Relaxed structures from a DFT study of interstitial Cr in Si3N4 (P31c)

They can include metastable forms and reference structures, such as a clean host or a free molecule. Learned potentials proposed many of the starting structures, and made any amorphous part.

A periodic cell (CrN96Si72, atomic moments summing to 3.4 μB), relaxed in r2SCAN:
169
Lattice="0 13.4278 0 11.6288 6.7139 0 -3.8763 6.7139 -11.2395" pbc="T T T"
Si -2.3 10.526 -11.233
Si 1.569 17.245 -11.222
Si -0.214 19.58 -11.228
Si 2.529 23.579 -11.236
N -2.67 8.844 -11.007
N 1.253 11.311 -11.019
N -2.457 13.398 -11.026
N 5.296 13.403 -11.027
N 1.206 15.557 -11.026
N -2.631 18.028 -11.024
N 5.121 18.029 -11.023
N 1.427 20.113 -11.016
N 5.082 22.277 -11.019
N 2.714 9.33 -9.705
N -1.706 11.111 -9.7
N 2.85 13.118 -9.713
N -1.169 16.038 -9.714
N 6.589 16.056 -9.704
N 2.182 17.821 -9.689
N -1.028 19.832 -9.7
N 6.725 19.82 -9.707
N 6.06 24.54 -9.709
Si 1.319 12.301 -9.596
Si -1.634 12.845 -9.597
Si 6.122 12.847 -9.604
N -0.003 13.419 -9.605
N 7.751 13.427 -9.594
Si 0.307 15.121 -9.609
Si 8.059 15.13 -9.587
Si -2.562 19.019 -9.6
Si 5.187 19.013 -9.589
Si 2.245 19.555 -9.589
N 3.874 20.137 -9.592
Si 4.186 21.839 -9.596
N 7.741 22.375 -8.751
N -0.007 8.95 -8.744
N 3.868 15.666 -8.728
Si -0.223 7.264 -8.427
Si 1.567 9.6 -8.43
Si -1.358 9.984 -8.426
Si 3.663 13.971 -8.441
Si -2.316 16.314 -8.442
Si 5.438 16.319 -8.424
Si 2.511 16.698 -8.398
Si 7.525 20.688 -8.431
Si 6.392 23.41 -8.433
N -2.636 8.826 -8.204
N 1.202 11.285 -8.215
N -2.461 13.448 -8.218
N 5.308 13.455 -8.221
N 1.242 15.52 -8.232
N -2.678 18.003 -8.218
N 5.063 18.003 -8.204
N 1.42 20.165 -8.209
N 5.116 22.248 -8.21
N -1.029 7.024 -6.89
N 2.18 9.031 -6.893
N -1.163 10.797 -6.894
N 6.581 10.81 -6.905
N 2.856 13.683 -6.929
N -1.706 15.738 -6.91
N 6.061 15.746 -6.894
N 2.685 17.508 -6.857
N 6.724 20.443 -6.898
Si 2.245 7.297 -6.788
Si 0.307 11.716 -6.789
Si 8.047 11.735 -6.804
N -0.014 13.408 -6.81
N 7.747 13.436 -6.787
Si -1.633 14.003 -6.796
Si 6.117 14.012 -6.79
Si 1.327 14.494 -6.839
Si 9.066 14.553 -6.78
Si 4.157 18.427 -6.774
N 3.869 20.138 -6.781
Si 5.191 21.256 -6.784
N 3.875 11.183 -5.929
N -0.022 17.889 -5.919
N 7.754 17.903 -5.93
Si -0.214 6.158 -5.629
Si 2.515 10.164 -5.618
Si 5.446 10.536 -5.621
Si 3.653 12.869 -5.624
Si -1.403 16.865 -5.636
Si 6.398 16.874 -5.62
Si 9.328 17.259 -5.611
Si 7.536 19.591 -5.62
N 1.265 15.476 -5.464
Si 1.534 17.175 -5.537
N 1.423 6.697 -5.4
N 5.089 8.849 -5.403
N 1.241 11.329 -5.4
N 8.967 11.322 -5.414
N 5.295 13.405 -5.406
N 8.967 15.567 -5.393
N 5.115 18.026 -5.399
N 9.177 20.127 -5.407
N -1.248 2.6 -4.099
N -1.02 6.369 -4.065
N 2.711 9.338 -4.089
N 6.056 11.116 -4.086
N 2.857 13.122 -4.088
N 6.598 16.054 -4.086
N 9.95 17.85 -4.086
N 6.727 19.828 -4.089
Si 2.271 6.161 -3.983
N 3.894 6.733 -3.975
Si 4.19 8.431 -3.979
Si 1.3 12.347 -3.982
Si 9.039 12.298 -3.985
Si 6.115 12.851 -3.979
N 7.745 13.436 -3.976
N 0.011 13.495 -3.973
Si 8.066 15.135 -3.975
Si 0.362 15.264 -4.005
N 2.244 17.848 -4.048
Si 5.194 19.02 -3.978
Si 10.025 19.599 -3.982
Cr 0.084 4.295 -3.296
N 7.703 8.941 -3.108
N -0.003 8.963 -3.13
N 3.9 15.654 -3.11
Si -0.224 7.285 -2.803
Si 7.523 7.251 -2.809
Si 1.569 9.622 -2.815
Si 9.264 9.583 -2.805
Si 6.373 9.995 -2.799
Si 3.657 13.967 -2.802
Si 5.464 16.32 -2.803
Si 2.568 16.684 -2.773
Si 10.276 16.716 -2.813
N 1.421 6.74 -2.595
N 5.095 8.842 -2.581
N 1.199 11.308 -2.602
N 8.927 11.286 -2.594
N 5.301 13.442 -2.587
N 9.002 15.546 -2.592
N 5.088 18.006 -2.589
N 9.173 20.174 -2.596
N 1.284 15.526 -2.55
N 6.715 7.008 -1.28
N 2.177 9.032 -1.282
N 9.92 9.029 -1.277
N 6.58 10.812 -1.266
N 2.86 13.715 -1.264
N 10.6 13.74 -1.275
N 6.071 15.738 -1.272
N 10.469 17.523 -1.276
N 2.739 4.087 -1.249
Si 4.201 5.017 -1.161
N 3.872 6.714 -1.166
Si 2.245 7.298 -1.165
Si 9.998 7.293 -1.171
Si 5.188 7.835 -1.171
Si 0.312 11.728 -1.17
Si 8.05 11.729 -1.158
N -0.002 13.427 -1.154
N 7.753 13.43 -1.163
Si 6.121 14.004 -1.163
Si 9.066 14.555 -1.167
Si 1.33 14.529 -1.141
N 0.001 4.47 -0.349
N 3.876 11.182 -0.301
N 7.753 17.899 -0.317
Si 7.528 6.158 -0.003
Si 2.521 10.153 -0.002
Si 10.269 10.151 -0.001
Si 11.404 12.875 -0.002
Si 9.324 17.25 -0.001

A periodic cell (CrN96Si72, charge -2, atomic moments summing to 1.7 μB), relaxed in r2SCAN:
169
Lattice="0 13.4278 0 11.6288 6.7139 0 -3.8763 6.7139 -11.2395" pbc="T T T"
Si -1.361 16.874 -11.217
Si -0.225 19.597 -11.221
Si 7.525 19.589 -11.237
N -2.673 8.849 -11.018
N 1.247 11.321 -11.037
N -2.477 13.427 -10.986
N 5.288 13.409 -11.025
N 1.191 15.561 -11.043
N -2.638 18.044 -11.01
N 5.1 18.021 -11.025
N 1.416 20.125 -11.001
N 5.061 22.279 -11.025
N 2.711 9.351 -9.72
N -1.698 11.118 -9.707
N 2.841 13.138 -9.718
N 6.585 16.043 -9.717
N -1.159 16.065 -9.684
N 2.175 17.839 -9.704
N -1.016 19.841 -9.68
N 6.714 19.828 -9.703
N 6.054 24.543 -9.713
Si 1.303 12.33 -9.629
Si 6.113 12.849 -9.601
Si -1.64 12.856 -9.594
N -0.014 13.445 -9.608
N 7.747 13.431 -9.587
Si 0.311 15.14 -9.611
Si 8.06 15.133 -9.596
Si -2.554 19.031 -9.586
Si 5.178 19.019 -9.598
Si 2.236 19.581 -9.555
N 3.87 20.146 -9.602
Si 4.177 21.847 -9.591
N -0.017 8.957 -8.751
N 3.872 15.677 -8.756
N 7.752 22.38 -8.76
Si 1.549 9.635 -8.458
Si -0.181 7.267 -8.399
Si -1.358 9.992 -8.431
Si 3.647 13.993 -8.439
Si -2.313 16.323 -8.425
Si 5.445 16.32 -8.439
Si 2.522 16.717 -8.423
Si 7.526 20.692 -8.435
Si 6.399 23.412 -8.436
N 1.167 11.324 -8.259
N -2.641 8.835 -8.207
N -2.463 13.445 -8.207
N 5.293 13.46 -8.219
N 1.239 15.56 -8.223
N -2.668 18.011 -8.207
N 5.082 18 -8.216
N 1.469 20.22 -8.16
N 5.138 22.241 -8.228
N -1.036 7.008 -6.893
N 2.196 9.14 -6.948
N -1.153 10.817 -6.901
N 6.607 10.797 -6.906
N 2.847 13.791 -6.902
N -1.731 15.74 -6.888
N 6.085 15.736 -6.922
N 2.718 17.519 -6.885
N 6.75 20.449 -6.892
Si 8.061 11.72 -6.784
Si 0.304 11.774 -6.827
N 7.753 13.424 -6.784
N -0.017 13.471 -6.816
Si -1.645 14.014 -6.79
Si 6.127 14.009 -6.794
Si 9.07 14.545 -6.789
Si 1.307 14.584 -6.789
Si 4.199 18.435 -6.775
N 3.928 20.126 -6.807
Si 5.214 21.27 -6.772
Si 2.344 7.392 -6.658
N 3.947 11.302 -6.115
N -0.028 17.86 -5.945
N 7.775 17.884 -5.948
Si 2.599 10.333 -5.672
Si -0.259 6.107 -5.62
Si 5.428 10.527 -5.64
Si 3.672 12.932 -5.639
Si -1.373 16.848 -5.609
Si 6.426 16.845 -5.633
Si 9.344 17.246 -5.616
Si 1.575 17.282 -5.585
Si 7.55 19.572 -5.627
N 1.272 11.452 -5.476
N 1.379 6.559 -5.429
N 5.061 8.863 -5.423
N 8.988 11.309 -5.396
N 5.308 13.469 -5.388
N 1.2 15.577 -5.393
N 8.974 15.556 -5.4
N 5.153 17.98 -5.415
N 9.191 20.101 -5.404
Cr 1.593 8.482 -4.722
N -1.186 2.604 -4.078
N -1.048 6.39 -4.079
Si 3.872 8.355 -4.115
N 6.034 11.123 -4.108
N 2.864 13.139 -4.092
N 6.606 16.031 -4.092
N 2.18 17.849 -4.066
N 9.959 17.816 -4.082
N 6.776 19.773 -4.089
N 2.95 9.986 -3.998
Si 1.334 12.307 -3.976
Si 9.056 12.296 -3.967
Si 6.111 12.848 -3.978
N 0.003 13.435 -3.967
N 7.746 13.421 -3.971
Si 0.306 15.133 -3.974
Si 8.078 15.119 -3.974
Si 5.25 18.95 -3.971
Si 10.009 19.557 -3.971
Si 2.281 6.253 -3.914
N 3.971 6.58 -3.941
N 0.03 8.913 -3.124
N 7.708 8.948 -3.134
N 3.875 15.66 -3.113
Si -0.212 7.213 -2.78
Si 7.51 7.258 -2.821
Si 1.717 9.64 -2.792
Si 9.281 9.592 -2.813
Si 6.292 9.94 -2.849
Si 3.653 13.977 -2.802
Si 5.458 16.287 -2.807
Si 2.518 16.713 -2.822
Si 10.315 16.675 -2.811
N 5.029 8.782 -2.661
N 1.151 11.309 -2.582
N 8.944 11.28 -2.589
N 5.295 13.446 -2.581
N 1.241 15.54 -2.589
N 9.002 15.539 -2.588
N 5.136 17.961 -2.567
N 9.169 20.171 -2.596
N 1.33 6.52 -2.445
N 2.729 4.066 -1.268
N 6.699 7.022 -1.291
N 9.913 9.031 -1.279
N 6.558 10.789 -1.303
N 2.843 13.734 -1.266
N 10.57 13.726 -1.258
N 6.074 15.723 -1.272
N 10.465 17.503 -1.269
Si 4.19 5.006 -1.188
N 3.846 6.696 -1.156
Si 2.213 7.276 -1.163
Si 9.986 7.3 -1.171
Si 5.142 7.845 -1.232
N 2.181 9.025 -1.225
Si 0.295 11.73 -1.161
Si 8.033 11.704 -1.176
N 7.74 13.412 -1.164
Si 6.116 13.993 -1.153
Si 9.051 14.544 -1.165
Si 1.31 14.551 -1.167
N -0.016 13.437 -1.149
N -0.008 4.47 -0.301
N 3.862 11.198 -0.295
N 7.748 17.915 -0.323
Si 1.571 3.824 -0.004
Si 7.515 6.176 -0.016
Si 10.263 10.158 -0.005
Si 5.435 10.535 -0.005
Si 6.401 16.874 -0.014
Si 9.311 17.247 -0.005

A periodic cell (CrN96Si72, charge -3, atomic moments summing to 2.5 μB), relaxed in r2SCAN:
169
Lattice="0 13.4278 0 11.6288 6.7139 0 -3.8763 6.7139 -11.2395" pbc="T T T"
Si -2.315 10.525 -11.228
Si 3.652 12.866 -11.236
Si 6.397 16.868 -11.228
Si 1.566 17.256 -11.236
Si 7.528 19.586 -11.213
Si 2.509 23.577 -11.208
N -2.694 8.843 -11.031
N 1.234 11.319 -11.002
N -2.456 13.405 -11.005
N 5.291 13.401 -11.021
N 1.202 15.567 -11.011
N -2.643 18.032 -11.035
N 5.122 18.036 -11.03
N 1.415 20.104 -11.026
N 5.103 22.264 -10.961
N 2.715 9.341 -9.673
N -1.693 11.101 -9.715
N 2.84 13.118 -9.71
N -1.168 16.043 -9.716
N 6.572 16.04 -9.708
N 2.17 17.837 -9.706
N -1.024 19.832 -9.712
N 6.725 19.831 -9.687
N 6.06 24.532 -9.712
Si 1.317 12.303 -9.579
Si -1.634 12.827 -9.574
Si 6.115 12.84 -9.592
N -0.005 13.424 -9.578
N 7.741 13.422 -9.626
Si 0.305 15.127 -9.587
Si 8.061 15.124 -9.578
Si -2.565 19.028 -9.601
Si 5.185 19.024 -9.6
Si 2.252 19.57 -9.606
N 3.878 20.15 -9.596
Si 4.185 21.85 -9.567
N 3.821 15.659 -8.861
N 7.743 22.377 -8.755
N 0 8.954 -8.703
Si 5.38 16.311 -8.457
Si -0.22 7.253 -8.408
Si 1.565 9.605 -8.4
Si -1.375 9.985 -8.394
Si 3.66 13.984 -8.447
Si -2.314 16.314 -8.438
Si 2.519 16.702 -8.439
Si 7.528 20.695 -8.41
Si 6.395 23.414 -8.426
N -2.607 8.788 -8.24
N 1.245 11.301 -8.192
N 5.282 13.434 -8.219
N -2.454 13.473 -8.212
N 1.226 15.557 -8.199
N -2.674 17.993 -8.234
N 5.048 18.004 -8.244
N 1.458 20.185 -8.232
N 5.111 22.263 -8.184
N -1.21 10.969 -6.989
N -0.948 6.884 -6.919
N 2.193 9.017 -6.872
N 6.599 10.784 -6.888
N 7.729 13.396 -6.861
N 2.86 13.747 -6.906
N -1.688 15.746 -6.913
N 5.788 15.746 -6.921
N 2.747 17.497 -6.894
N 6.737 20.486 -6.877
Si 2.272 7.274 -6.795
Si 0.28 11.745 -6.804
Si 8.065 11.745 -6.809
N 0.013 13.457 -6.773
Si -1.629 14.009 -6.777
Si 6.128 14.053 -6.788
Si 1.33 14.556 -6.78
Si 4.242 18.411 -6.76
N 3.899 20.128 -6.782
Si 5.201 21.264 -6.768
Si 8.995 14.667 -6.626
N 3.869 11.195 -5.923
N 0.046 17.814 -5.928
N 7.794 17.982 -5.932
Si -0.158 6.058 -5.668
N 7.905 15.668 -5.742
Si 2.516 10.162 -5.611
Si 5.447 10.545 -5.614
Si 3.668 12.892 -5.618
Si 6.555 16.756 -5.611
Si -1.354 16.853 -5.625
Si 9.349 17.047 -5.597
Si 1.626 17.212 -5.606
Si 7.559 19.605 -5.601
N 1.473 6.627 -5.412
N 5.072 8.856 -5.386
N 1.229 11.315 -5.41
N 9.019 11.316 -5.425
N 5.304 13.405 -5.398
N 1.259 15.538 -5.374
N 5.172 18.016 -5.398
N 9.171 20.235 -5.37
Cr -1.044 8.375 -5.046
N -1.153 2.623 -4.084
N -0.948 6.323 -4.072
N 2.702 9.326 -4.078
N 6.047 11.12 -4.08
N 2.842 13.12 -4.087
Si 8.187 15.16 -4.088
N 2.203 17.809 -4.067
N 9.917 17.928 -4.061
N 6.722 19.868 -4.07
Si 2.277 6.112 -3.968
N 3.894 6.706 -3.958
Si 4.185 8.407 -3.968
Si 1.298 12.306 -3.984
Si 9.064 12.329 -4.006
Si 6.14 12.873 -3.972
N 0.005 13.449 -3.968
Si 0.325 15.134 -3.97
Si 5.222 18.989 -3.988
Si 9.985 19.61 -3.975
N 7.754 13.413 -3.935
N 6.582 16.106 -3.939
N -0.023 8.905 -3.124
N 7.743 8.971 -3.111
N 3.866 15.664 -3.071
Si 10.15 16.659 -2.921
Si -0.202 7.201 -2.757
Si 7.525 7.282 -2.802
Si 1.547 9.599 -2.809
Si 9.324 9.612 -2.808
Si 6.39 10 -2.809
Si 3.653 13.975 -2.804
Si 5.448 16.34 -2.759
Si 2.529 16.694 -2.781
N 1.447 6.714 -2.573
N 5.111 8.836 -2.578
N 1.205 11.284 -2.6
N 8.966 11.298 -2.603
N 5.284 13.434 -2.579
N 1.235 15.55 -2.575
N 5.051 18.029 -2.561
N 9.168 20.218 -2.58
N 8.875 15.588 -2.453
N 2.702 4.105 -1.259
N 6.722 7.027 -1.264
N 2.164 9.026 -1.273
N 9.938 9.039 -1.271
N 6.59 10.807 -1.272
N 2.832 13.72 -1.277
N 10.457 17.482 -1.305
Si 9.991 7.301 -1.159
Si 5.194 7.841 -1.156
Si 0.274 11.701 -1.187
Si 8.066 11.733 -1.18
N -0.015 13.416 -1.174
N 10.59 13.72 -1.25
Si 6.113 14.011 -1.167
Si 1.301 14.537 -1.164
N 5.998 15.736 -1.203
Si 4.177 5.022 -1.147
N 3.873 6.727 -1.134
Si 2.246 7.295 -1.145
N 7.738 13.421 -1.132
Si 9.042 14.563 -1.134
N -0.005 4.477 -0.302
N 3.868 11.183 -0.319
N 7.743 17.89 -0.293
Si 2.509 10.161 -0.002
Si 3.647 12.873 0
Si 9.33 17.229 -0.019

A periodic cell (CrN96Si72, charge -1, atomic moments summing to 3.9 μB), relaxed in r2SCAN:
169
Lattice="0 13.4278 0 11.6288 6.7139 0 -3.8763 6.7139 -11.2395" pbc="T T T"
Si 3.649 12.864 -11.236
Si -1.346 16.839 -11.231
Si 6.388 16.845 -11.23
Si 1.594 17.216 -11.223
Si -0.162 19.529 -11.177
Si 7.533 19.6 -11.227
Si 5.441 23.951 -11.233
N -2.689 8.822 -11.025
N 1.241 11.306 -11.026
N -2.453 13.397 -11.03
N 5.29 13.394 -11.013
N 1.228 15.53 -11.009
N -2.627 17.991 -11.006
N 5.13 18.027 -11.022
N 1.462 20.089 -11.001
N 5.08 22.265 -11.016
N 2.713 9.325 -9.71
N -1.712 11.095 -9.704
N 2.847 13.107 -9.702
N -1.161 16.013 -9.704
N 6.596 16.044 -9.698
N 2.213 17.808 -9.705
N -1.006 19.787 -9.664
N 6.736 19.823 -9.698
N 6.065 24.529 -9.705
Si 1.314 12.291 -9.603
Si -1.633 12.833 -9.6
Si 6.125 12.836 -9.594
N -0.005 13.407 -9.598
N 7.76 13.41 -9.573
Si 0.32 15.104 -9.591
Si 8.064 15.114 -9.587
Si -2.551 18.996 -9.587
Si 5.203 19.009 -9.585
Si 2.273 19.542 -9.582
N 3.895 20.133 -9.581
Si 4.187 21.838 -9.59
N -0.002 8.938 -8.734
N 3.885 15.647 -8.746
N 7.752 22.371 -8.737
Si -0.213 7.248 -8.411
Si 1.571 9.601 -8.432
Si -1.353 9.977 -8.422
Si 3.657 13.961 -8.424
Si -2.3 16.302 -8.427
Si 5.447 16.311 -8.417
Si 2.533 16.68 -8.43
Si 7.538 20.685 -8.417
Si 6.404 23.408 -8.422
N -2.63 8.815 -8.205
N 1.199 11.284 -8.215
N -2.448 13.444 -8.213
N 5.305 13.439 -8.21
N 1.254 15.523 -8.215
N -2.667 17.987 -8.204
N 5.091 17.998 -8.206
N 1.435 20.158 -8.208
N 5.123 22.252 -8.206
N -1.028 7.014 -6.879
N 2.198 9.041 -6.904
N -1.157 10.801 -6.894
N 6.597 10.809 -6.895
N 2.852 13.721 -6.897
N -1.678 15.738 -6.901
N 6.069 15.735 -6.892
N 2.718 17.52 -6.931
N 6.724 20.442 -6.894
Si 2.249 7.31 -6.79
Si 0.314 11.726 -6.784
Si 8.07 11.72 -6.785
N 0.004 13.426 -6.793
N 7.756 13.421 -6.776
Si -1.622 14.003 -6.781
Si 6.122 13.998 -6.781
Si 1.325 14.549 -6.772
Si 9.07 14.544 -6.775
Si 4.181 18.435 -6.776
N 3.875 20.145 -6.775
Si 5.196 21.265 -6.774
N 3.881 11.19 -5.95
N 0.018 17.903 -5.893
N 7.764 17.893 -5.938
Si -0.207 6.164 -5.608
Si 2.524 10.172 -5.622
Si 5.45 10.556 -5.616
Si 3.651 12.873 -5.606
Si -1.341 16.849 -5.61
Si 6.408 16.869 -5.616
Si 1.622 17.265 -5.596
Si 9.332 17.25 -5.61
Si 7.53 19.578 -5.617
N 1.405 6.765 -5.402
N 5.105 8.867 -5.397
N 1.237 11.315 -5.398
N 9.003 11.308 -5.402
N 5.296 13.398 -5.408
N 1.237 15.577 -5.408
N 8.962 15.558 -5.39
N 5.159 18.05 -5.421
N 9.169 20.112 -5.411
N 2.496 17.941 -4.263
N -1.027 6.38 -4.057
N 2.727 9.356 -4.088
N 6.053 11.128 -4.072
N 2.856 13.08 -4.09
N -1.24 15.962 -4.113
N 6.582 16.052 -4.083
N 9.94 17.837 -4.082
N 6.731 19.83 -4.088
Si 2.311 6.177 -4.039
N 3.919 6.778 -3.967
Si 4.211 8.457 -3.969
Si 1.294 12.343 -3.976
Si 9.034 12.301 -3.985
N 7.728 13.427 -3.966
N -0.008 13.47 -3.991
Si 8.045 15.131 -3.972
Si 5.185 19.022 -3.978
Si 10.022 19.591 -3.987
Si 6.07 12.876 -3.946
Si 0.401 15.257 -3.891
N 7.723 8.943 -3.105
N 0.005 8.962 -3.131
N 3.821 15.729 -3.136
Si 2.286 16.711 -2.885
Si 7.529 7.247 -2.808
Si -0.215 7.291 -2.809
Si 1.58 9.623 -2.816
Si 9.299 9.565 -2.815
Si 6.389 9.996 -2.798
Si 3.484 14.071 -2.782
Si 5.39 16.319 -2.822
Si 10.272 16.704 -2.815
Cr 0.046 4.422 -2.675
N 1.427 6.715 -2.618
N 5.111 8.853 -2.564
N 1.196 11.298 -2.589
N 8.969 11.281 -2.587
N 5.231 13.501 -2.596
N 1.543 15.031 -2.613
N 9 15.534 -2.595
N 5.114 18.024 -2.587
N 9.173 20.157 -2.59
N 2.71 4.073 -1.278
N 6.724 7.008 -1.276
N 2.183 9.015 -1.285
N 9.936 9.004 -1.271
N 6.601 10.803 -1.265
N 10.605 13.741 -1.271
N 6.043 15.741 -1.282
N 10.464 17.486 -1.267
Si 4.175 4.982 -1.188
N 3.875 6.698 -1.168
Si 2.253 7.277 -1.182
Si 10.003 7.261 -1.161
Si 5.191 7.819 -1.167
Si 0.306 11.684 -1.151
Si 8.061 11.731 -1.16
N 7.739 13.427 -1.169
N 2.912 13.646 -1.159
Si 6.085 14.007 -1.185
Si 9.055 14.548 -1.169
N -0.019 13.364 -1.089
Si 1.371 14.398 -1.079
N -0.006 4.468 -0.339
N 3.898 11.137 -0.269
N 7.749 17.891 -0.307
Si 1.593 3.787 -0.012
Si 6.389 16.858 -0.01

A periodic cell (CrN96Si72, charge +1, atomic moments summing to 4 μB), relaxed in r2SCAN:
169
Lattice="0 13.4278 0 11.6288 6.7139 0 -3.8763 6.7139 -11.2395" pbc="T T T"
Si -2.285 10.526 -11.226
Si 6.381 16.857 -11.225
Si 7.531 19.614 -11.226
N -2.675 8.85 -11.027
N 1.247 11.315 -11.022
N -2.451 13.4 -11.027
N 5.299 13.403 -11.023
N 1.207 15.564 -11.024
N -2.63 18.028 -11.023
N 5.125 18.032 -11.027
N 1.422 20.119 -11.024
N 5.082 22.278 -11.023
N 2.716 9.333 -9.709
N -1.705 11.114 -9.701
N 2.849 13.123 -9.709
N -1.162 16.044 -9.71
N 6.6 16.06 -9.7
N 2.192 17.827 -9.71
N -1.03 19.84 -9.71
N 6.732 19.823 -9.701
N 6.064 24.54 -9.709
Si 1.319 12.307 -9.597
Si 6.122 12.845 -9.597
Si -1.629 12.85 -9.594
N -0.001 13.427 -9.597
N 7.752 13.429 -9.597
Si 0.313 15.13 -9.6
Si 8.067 15.127 -9.594
Si -2.559 19.019 -9.6
Si 5.19 19.02 -9.594
Si 2.245 19.562 -9.6
N 3.877 20.141 -9.597
Si 4.187 21.844 -9.597
N -0.003 8.954 -8.744
N 3.879 15.666 -8.744
N 7.752 22.377 -8.744
Si -0.221 7.267 -8.434
Si 1.571 9.607 -8.434
Si -1.353 9.985 -8.423
Si 3.658 13.978 -8.434
Si -2.306 16.317 -8.434
Si 5.447 16.32 -8.423
Si 2.527 16.7 -8.434
Si 7.534 20.692 -8.423
Si 6.4 23.412 -8.434
N -2.632 8.826 -8.211
N 1.203 11.293 -8.214
N -2.452 13.449 -8.211
N 5.302 13.453 -8.215
N 1.245 15.544 -8.214
N -2.666 18.005 -8.214
N 5.084 18.008 -8.211
N 1.421 20.162 -8.214
N 5.124 22.251 -8.215
N -1.029 7.021 -6.897
N 2.187 9.029 -6.903
N -1.162 10.81 -6.896
N 6.592 10.807 -6.903
N 2.85 13.733 -6.903
N -1.69 15.74 -6.897
N 6.065 15.742 -6.896
N 2.718 17.522 -6.897
N 6.724 20.445 -6.896
Si 2.249 7.298 -6.798
Si 0.313 11.724 -6.788
Si 8.06 11.726 -6.798
N 0.001 13.427 -6.785
N 7.75 13.427 -6.785
Si -1.627 14.005 -6.789
Si 6.12 14.008 -6.788
Si 1.32 14.545 -6.798
Si 9.065 14.549 -6.788
Si 4.19 18.444 -6.788
N 3.876 20.144 -6.785
Si 5.195 21.265 -6.788
N 3.876 11.19 -5.933
N 0 17.904 -5.937
N 7.752 17.903 -5.933
Si -0.216 6.165 -5.635
Si 2.525 10.154 -5.626
Si 5.448 10.538 -5.626
Si 3.654 12.877 -5.626
Si -1.355 16.871 -5.635
Si 6.401 16.869 -5.621
Si 1.571 17.246 -5.635
Si 9.323 17.25 -5.621
Si 7.532 19.591 -5.621
N 1.423 6.695 -5.408
N 5.086 8.851 -5.403
N 1.245 11.311 -5.403
N 8.996 11.312 -5.408
N 5.297 13.407 -5.403
N 1.21 15.562 -5.408
N 8.967 15.56 -5.401
N 5.115 18.023 -5.402
N 9.175 20.127 -5.402
N -1.139 2.652 -4.068
N -1.01 6.372 -4.068
N 2.715 9.33 -4.092
N 6.067 11.114 -4.093
N 2.846 13.125 -4.093
N 6.599 16.051 -4.088
N 2.148 17.829 -4.069
N 9.934 17.831 -4.088
N 6.724 19.829 -4.089
Si 2.256 6.154 -3.992
N 3.879 6.714 -3.978
Si 4.191 8.419 -3.982
Si 1.319 12.302 -3.982
Si 9.047 12.304 -3.993
Si 6.118 12.848 -3.982
N -0.002 13.425 -3.978
N 7.75 13.43 -3.978
Si 0.325 15.11 -3.992
Si 8.067 15.132 -3.981
Si 5.195 19.017 -3.982
Si 9.995 19.561 -3.982
N 7.735 8.945 -3.134
N 0.002 8.97 -3.134
N 3.89 15.655 -3.133
Si -0.228 7.304 -2.807
Si 7.525 7.254 -2.812
Si 1.58 9.615 -2.814
Si 9.293 9.577 -2.807
Si 6.387 9.989 -2.814
Si 3.66 13.966 -2.814
Si 5.46 16.317 -2.811
Si 2.563 16.687 -2.807
Si 10.272 16.711 -2.812
Cr -0.007 4.474 -2.612
N 1.412 6.728 -2.595
N 5.115 8.829 -2.593
N 1.212 11.296 -2.593
N 8.973 11.287 -2.595
N 5.3 13.444 -2.593
N 9.007 15.535 -2.598
N 1.244 15.554 -2.595
N 5.074 18.002 -2.598
N 9.176 20.175 -2.598
N 2.726 4.086 -1.271
N 6.722 7.017 -1.28
N 2.183 9.028 -1.281
N 9.927 9.023 -1.271
N 6.595 10.804 -1.281
N 2.85 13.737 -1.281
N 10.603 13.746 -1.272
N 6.066 15.741 -1.28
N 10.468 17.525 -1.28
Si 4.199 5.017 -1.166
N 3.875 6.715 -1.168
Si 2.251 7.299 -1.167
Si 9.998 7.282 -1.166
Si 5.193 7.839 -1.168
Si 0.315 11.724 -1.168
Si 8.058 11.728 -1.167
N 0.001 13.428 -1.169
N 7.752 13.427 -1.168
Si 6.119 14.006 -1.168
Si 1.319 14.542 -1.167
Si 9.06 14.556 -1.166
N -0.001 4.476 -0.365
N 3.876 11.19 -0.315
N 7.752 17.903 -0.315
Si 7.53 6.162 0
Si 2.525 10.155 -0.001
Si 5.447 10.537 -0.001
Si 3.656 12.877 -0.001
Si 6.403 16.868 0
Si 9.324 17.253 0
